Relaxed structures: MoGeSi

In MoGeSi, one Mo atom in 9 was replaced by Mn, Ta or W. All runs used one cell of 27 atoms, in which the atoms and the lattice relaxed.

Mn substituting for Mo in MoGeSi (I4mm), 1 in 9, spin-polarized, relaxed in PBEsol (VASP):
{"group": "I4mm", "cell": {"a": 9.698, "c": 7.983}, "sites": [["Ge", "2a", 0, 0, 0.3314], ["Ge", "8c", 0.1645, 0.1645, 0.8367], ["Ge", "8d", 0, 0.3332, 0.3345], ["Mn", "2a", 0, 0, 0.0063], ["Mo", "8c", 0.1662, 0.1662, 0.5034], ["Mo", "8d", 0, 0.3331, 0.0033], ["Si", "2a", 0, 0, 0.6601], ["Si", "8c", 0.1651, 0.1651, 0.1601], ["Si", "8d", 0, 0.3329, 0.6625]]}

Ta substituting for Mo in MoGeSi (I4mm), 1 in 9, relaxed in PBEsol (VASP):
{"group": "I4mm", "cell": {"a": 9.757, "c": 8.045}, "sites": [["Ge", "2a", 0, 0, 0.3352], ["Ge", "8c", 0.1675, 0.1675, 0.8345], ["Ge", "8d", 0, 0.3332, 0.335], ["Mo", "8c", 0.1672, 0.1672, 0.5032], ["Mo", "8d", 0, 0.3345, 0.0035], ["Si", "2a", 0, 0, 0.6609], ["Si", "8c", 0.1683, 0.1683, 0.1626], ["Si", "8d", 0, 0.3332, 0.6616], ["Ta", "2a", 0, 0, 0.0024]]}
